Relaxed structures: KNa2ZnH5

Biaxial strain was applied to KNa2ZnH5 in the (001) plane. Positive strain is tensile. Indices refer to the conventional cell of the ordered crystal (Immm). The atoms and the rest of the lattice relaxed, so that the only stress is the imposed one.

KNa2ZnH5 (Immm), relaxed in PBEsol+D3 (GPAW):
{"group": "Immm", "cell": {"a": 3.592, "b": 5.663, "c": 10.767}, "sites": [["H", "2d", 0, 0.5, 0], ["H", "8l", 0, 0.2281, 0.3747], ["K", "2a", 0, 0, 0], ["Na", "4j", 0, 0.5, 0.2148], ["Zn", "2c", 0, 0, 0.5]]}

KNa2ZnH5 (Immm), relaxed in r2SCAN+D3(BJ)-ATM (our DFT code):
{"group": "Immm", "cell": {"a": 3.626, "b": 5.736, "c": 10.894}, "sites": [["H", "2d", 0, 0.5, 0], ["H", "8l", 0, 0.2262, 0.3743], ["K", "2a", 0, 0, 0], ["Na", "4j", 0, 0.5, 0.2119], ["Zn", "2c", 0, 0, 0.5]]}

KNa2ZnH5 (Immm), relaxed in WC (SIESTA):
{"group": "Immm", "cell": {"a": 3.65, "b": 5.783, "c": 11.032}, "sites": [["H", "2d", 0, 0.5, 0], ["H", "8l", 0, 0.2271, 0.3756], ["K", "2a", 0, 0, 0], ["Na", "4j", 0, 0.5, 0.2121], ["Zn", "2c", 0, 0, 0.5]]}

KNa2ZnH5 (Immm), -0.5% biaxial strain in the (001) plane, relaxed in r2SCAN (our DFT code):
{"group": "Immm", "cell": {"a": 3.632, "b": 5.751, "c": 11.008}, "sites": [["H", "2d", 0, 0.5, 0], ["H", "8l", 0, 0.2261, 0.3748], ["K", "2a", 0, 0, 0], ["Na", "4j", 0, 0.5, 0.2111], ["Zn", "2c", 0, 0, 0.5]]}

KNa2ZnH5 (Immm), -0.5% biaxial strain in the (001) plane, relaxed in PBEsol (our DFT code):
{"group": "Immm", "cell": {"a": 3.607, "b": 5.718, "c": 11.023}, "sites": [["H", "2d", 0, 0.5, 0], ["H", "8l", 0, 0.2271, 0.376], ["K", "2a", 0, 0, 0], ["Na", "4j", 0, 0.5, 0.2117], ["Zn", "2c", 0, 0, 0.5]]}

KNa2ZnH5 (Immm), -0.5% biaxial strain in the (001) plane, relaxed in PBEsol+D3 (GPAW):
{"group": "Immm", "cell": {"a": 3.574, "b": 5.635, "c": 10.794}, "sites": [["H", "2d", 0, 0.5, 0], ["H", "8l", 0, 0.2287, 0.3748], ["K", "2a", 0, 0, 0], ["Na", "4j", 0, 0.5, 0.2148], ["Zn", "2c", 0, 0, 0.5]]}

KNa2ZnH5 (Immm), -0.5% biaxial strain in the (001) plane, relaxed in r2SCAN+D3(BJ)-ATM (our DFT code):
{"group": "Immm", "cell": {"a": 3.608, "b": 5.708, "c": 10.92}, "sites": [["H", "2d", 0, 0.5, 0], ["H", "8l", 0, 0.2269, 0.3743], ["K", "2a", 0, 0, 0], ["Na", "4j", 0, 0.5, 0.2119], ["Zn", "2c", 0, 0, 0.5]]}

KNa2ZnH5 (Immm), -0.5% biaxial strain in the (001) plane, relaxed in WC (SIESTA):
{"group": "Immm", "cell": {"a": 3.631, "b": 5.754, "c": 11.057}, "sites": [["H", "2d", 0, 0.5, 0], ["H", "8l", 0, 0.2277, 0.3756], ["K", "2a", 0, 0, 0], ["Na", "4j", 0, 0.5, 0.2121], ["Zn", "2c", 0, 0, 0.5]]}

KNa2ZnH5 (Immm), -1% biaxial strain in the (001) plane, relaxed in r2SCAN (our DFT code):
{"group": "Immm", "cell": {"a": 3.614, "b": 5.722, "c": 11.034}, "sites": [["H", "2d", 0, 0.5, 0], ["H", "8l", 0, 0.2267, 0.3749], ["K", "2a", 0, 0, 0], ["Na", "4j", 0, 0.5, 0.2111], ["Zn", "2c", 0, 0, 0.5]]}

KNa2ZnH5 (Immm), -1% biaxial strain in the (001) plane, relaxed in PBEsol (our DFT code):
{"group": "Immm", "cell": {"a": 3.588, "b": 5.689, "c": 11.049}, "sites": [["H", "2d", 0, 0.5, 0], ["H", "8l", 0, 0.2278, 0.3761], ["K", "2a", 0, 0, 0], ["Na", "4j", 0, 0.5, 0.2117], ["Zn", "2c", 0, 0, 0.5]]}

KNa2ZnH5 (Immm), -1% biaxial strain in the (001) plane, relaxed in PBEsol+D3 (GPAW):
{"group": "Immm", "cell": {"a": 3.556, "b": 5.606, "c": 10.821}, "sites": [["H", "2d", 0, 0.5, 0], ["H", "8l", 0, 0.2293, 0.3748], ["K", "2a", 0, 0, 0], ["Na", "4j", 0, 0.5, 0.2148], ["Zn", "2c", 0, 0, 0.5]]}

KNa2ZnH5 (Immm), -1% biaxial strain in the (001) plane, relaxed in r2SCAN+D3(BJ)-ATM (our DFT code):
{"group": "Immm", "cell": {"a": 3.59, "b": 5.679, "c": 10.946}, "sites": [["H", "2d", 0, 0.5, 0], ["H", "8l", 0, 0.2275, 0.3743], ["K", "2a", 0, 0, 0], ["Na", "4j", 0, 0.5, 0.2119], ["Zn", "2c", 0, 0, 0.5]]}

KNa2ZnH5 (Immm), -1% biaxial strain in the (001) plane, relaxed in WC (SIESTA):
{"group": "Immm", "cell": {"a": 3.613, "b": 5.725, "c": 11.083}, "sites": [["H", "2d", 0, 0.5, 0], ["H", "8l", 0, 0.2284, 0.3756], ["K", "2a", 0, 0, 0], ["Na", "4j", 0, 0.5, 0.2121], ["Zn", "2c", 0, 0, 0.5]]}

KNa2ZnH5 (Immm), -1.5% biaxial strain in the (001) plane, relaxed in r2SCAN (our DFT code):
{"group": "Immm", "cell": {"a": 3.596, "b": 5.693, "c": 11.06}, "sites": [["H", "2d", 0, 0.5, 0], ["H", "8l", 0, 0.2273, 0.3749], ["K", "2a", 0, 0, 0], ["Na", "4j", 0, 0.5, 0.2111], ["Zn", "2c", 0, 0, 0.5]]}

KNa2ZnH5 (Immm), -1.5% biaxial strain in the (001) plane, relaxed in PBEsol (our DFT code):
{"group": "Immm", "cell": {"a": 3.57, "b": 5.661, "c": 11.077}, "sites": [["H", "2d", 0, 0.5, 0], ["H", "8l", 0, 0.2284, 0.3761], ["K", "2a", 0, 0, 0], ["Na", "4j", 0, 0.5, 0.2117], ["Zn", "2c", 0, 0, 0.5]]}

KNa2ZnH5 (Immm), -1.5% biaxial strain in the (001) plane, relaxed in PBEsol+D3 (GPAW):
{"group": "Immm", "cell": {"a": 3.538, "b": 5.578, "c": 10.849}, "sites": [["H", "2d", 0, 0.5, 0], ["H", "8l", 0, 0.2299, 0.3748], ["K", "2a", 0, 0, 0], ["Na", "4j", 0, 0.5, 0.2147], ["Zn", "2c", 0, 0, 0.5]]}

KNa2ZnH5 (Immm), -1.5% biaxial strain in the (001) plane, relaxed in r2SCAN+D3(BJ)-ATM (our DFT code):
{"group": "Immm", "cell": {"a": 3.572, "b": 5.65, "c": 10.973}, "sites": [["H", "2d", 0, 0.5, 0], ["H", "8l", 0, 0.2281, 0.3744], ["K", "2a", 0, 0, 0], ["Na", "4j", 0, 0.5, 0.2119], ["Zn", "2c", 0, 0, 0.5]]}

KNa2ZnH5 (Immm), -1.5% biaxial strain in the (001) plane, relaxed in WC (SIESTA):
{"group": "Immm", "cell": {"a": 3.595, "b": 5.697, "c": 11.108}, "sites": [["H", "2d", 0, 0.5, 0], ["H", "8l", 0, 0.229, 0.3756], ["K", "2a", 0, 0, 0], ["Na", "4j", 0, 0.5, 0.2121], ["Zn", "2c", 0, 0, 0.5]]}

KNa2ZnH5 (Immm), -1.5% biaxial strain in the (001) plane, other dimensions held, relaxed in r2SCAN (our DFT code):
{"group": "Immm", "cell": {"a": 3.596, "b": 5.693, "c": 10.983}, "sites": [["H", "2d", 0, 0.5, 0], ["H", "8l", 0, 0.2273, 0.3745], ["K", "2a", 0, 0, 0], ["Na", "4j", 0, 0.5, 0.2116], ["Zn", "2c", 0, 0, 0.5]]}

KNa2ZnH5 (Immm), -1.5% biaxial strain in the (001) plane, other dimensions held, relaxed in PBEsol (our DFT code):
{"group": "Immm", "cell": {"a": 3.57, "b": 5.661, "c": 10.996}, "sites": [["H", "2d", 0, 0.5, 0], ["H", "8l", 0, 0.2284, 0.3757], ["K", "2a", 0, 0, 0], ["Na", "4j", 0, 0.5, 0.2122], ["Zn", "2c", 0, 0, 0.5]]}

KNa2ZnH5 (Immm), -1.5% biaxial strain in the (001) plane, other dimensions held, relaxed in PBEsol+D3 (GPAW):
{"group": "Immm", "cell": {"a": 3.538, "b": 5.578, "c": 10.766}, "sites": [["H", "2d", 0, 0.5, 0], ["H", "8l", 0, 0.2298, 0.3745], ["K", "2a", 0, 0, 0], ["Na", "4j", 0, 0.5, 0.2151], ["Zn", "2c", 0, 0, 0.5]]}

KNa2ZnH5 (Immm), -1.5% biaxial strain in the (001) plane, other dimensions held, relaxed in r2SCAN+D3(BJ)-ATM (our DFT code):
{"group": "Immm", "cell": {"a": 3.572, "b": 5.65, "c": 10.894}, "sites": [["H", "2d", 0, 0.5, 0], ["H", "8l", 0, 0.228, 0.374], ["K", "2a", 0, 0, 0], ["Na", "4j", 0, 0.5, 0.2124], ["Zn", "2c", 0, 0, 0.5]]}

KNa2ZnH5 (Immm), -1.5% biaxial strain in the (001) plane, other dimensions held, relaxed in WC (SIESTA):
{"group": "Immm", "cell": {"a": 3.595, "b": 5.697, "c": 11.032}, "sites": [["H", "2d", 0, 0.5, 0], ["H", "8l", 0, 0.229, 0.3753], ["K", "2a", 0, 0, 0], ["Na", "4j", 0, 0.5, 0.2126], ["Zn", "2c", 0, 0, 0.5]]}
